Relaxed structures: Ag3Te

One point defect at a time was put into Ag3Te: Ag vacancy (site 2 of 3); Te vacancy; Te interstitial. The perfect cell has 32 atoms. Its lattice was held, and the atoms relaxed.

Ag3Te (C2/m), relaxed in PBEsol:
{"group": "C2/m", "cell": {"a": 6.025, "b": 6.025, "c": 9.012, "beta": 109.53}, "sites": [["Ag", "4e", 0.25, 0.25, 0], ["Ag", "4h", 0, 0.2498, 0.5], ["Ag", "4i", 0.1171, 0, 0.2356], ["Te", "4i", 0.1285, 0.5, 0.26]]}

A neutral Ag vacancy (site 2 of 3) in Ag3Te (C2/m), 32-atom cell, relaxed in PBEsol:
{"group": "C2", "cell": {"a": 12.051, "b": 12.051, "c": 9.012, "beta": 109.53}, "sites": [["Ag", "2b", 0, 0.123, 0.5], ["Ag", "2b", 0, 0.6261, 0.5], ["Ag", "2b", 0, 0.8749, 0.5], ["Ag", "4c", 0.0581, 0.5003, 0.2305], ["Ag", "4c", 0.0587, 0.0019, 0.2361], ["Ag", "4c", 0.125, 0.3727, 0.0009], ["Ag", "4c", 0.125, 0.8777, 0.0005], ["Ag", "4c", 0.1253, 0.1254, 0.0101], ["Ag", "4c", 0.1264, 0.6249, 0.9957], ["Ag", "4c", 0.1922, 0.7493, 0.7626], ["Ag", "4c", 0.1931, 0.2485, 0.7714], ["Ag", "4c", 0.2487, 0.8751, 0.5018], ["Ag", "4c", 0.2495, 0.6251, 0.4997], ["Te", "4c", 0.0622, 0.2541, 0.2718], ["Te", "4c", 0.0639, 0.7504, 0.2585], ["Te", "4c", 0.1775, 0.4942, 0.7273], ["Te", "4c", 0.186, 0.001, 0.7427]]}

A neutral Te vacancy in Ag3Te (C2/m), 32-atom cell, relaxed in PBEsol:
31
Lattice="-8.5211 0 0 0 8.5211 0 2.1303 2.1303 -8.4936" pbc="T T T"
Ag -6.406 2.115 -6.586
Ag -2.118 2.136 -6.576
Ag -6.385 6.403 -6.576
Ag -2.132 6.389 -6.391
Te 0.023 4.242 -6.26
Te -4.266 4.255 -6.307
Te -4.28 8.544 -6.26
Te -0.021 8.5 -6.187
Ag -4.234 2.143 -4.253
Ag -6.378 4.287 -4.253
Ag -0.026 2.138 -4.233
Ag -6.383 8.495 -4.233
Ag -2.131 4.372 -4.139
Ag -4.149 6.39 -4.139
Ag -0.123 6.377 -4.104
Ag -2.144 8.398 -4.104
Te -6.39 2.131 -2.219
Te -2.141 2.136 -2.228
Te -6.385 6.38 -2.228
Ag -0.098 4.346 -2.005
Ag -4.156 4.365 -2.033
Ag -4.175 8.423 -2.005
Ag -0.085 8.436 -2.035
Ag -0.005 2.134 -0.051
Ag -0.095 6.387 -0.078
Ag -2.134 8.426 -0.078
Ag -6.387 8.516 -0.051
Ag -4.24 2.178 -0.023
Ag -6.344 4.281 -0.023
Ag -2.151 4.339 -0.03
Ag -4.182 6.37 -0.03

A neutral Te interstitial in Ag3Te (C2/m), 32-atom cell, relaxed in PBEsol:
33
Lattice="-8.5211 0 0 0 8.5211 0 2.1303 2.1303 -8.4936" pbc="T T T"
Ag -2.147 8.682 -8.472
Ag -4.099 10.635 -8.472
Te 0.178 4.438 -6.823
Te -4.22 4.315 -6.518
Te 0.055 8.562 -6.518
Ag -2.06 2.201 -6.396
Ag -6.238 6.544 -6.418
Ag -6.364 2.146 -6.264
Ag -2.114 6.418 -6.264
Te -4.201 8.581 -6.342
Ag -6.152 4.377 -4.526
Ag 0.116 6.63 -4.526
Ag -0.006 1.816 -4.443
Ag -2.445 4.255 -4.443
Ag -4.302 2.078 -4.286
Ag -2.183 8.48 -4.286
Ag -4.268 6.47 -4.22
Ag -6.312 8.513 -4.22
Te -0.022 4.239 -3.284
Te -2.261 2 -2.28
Ag -4.387 4.215 -2.347
Ag -0.046 8.395 -2.347
Te -6.386 2.02 -2.069
Te -2.241 6.396 -2.069
Ag -4.296 8.485 -2.15
Te -6.363 6.419 -2.008
Ag -0.067 4.194 -0.594
Ag 0.027 1.51 -0.14
Ag -4.261 1.985 -0.09
Ag -2.751 4.288 -0.14
Ag -2.275 8.521 -0.09
Ag -5.931 4.288 -0.004
Ag -8.494 6.851 -0.004
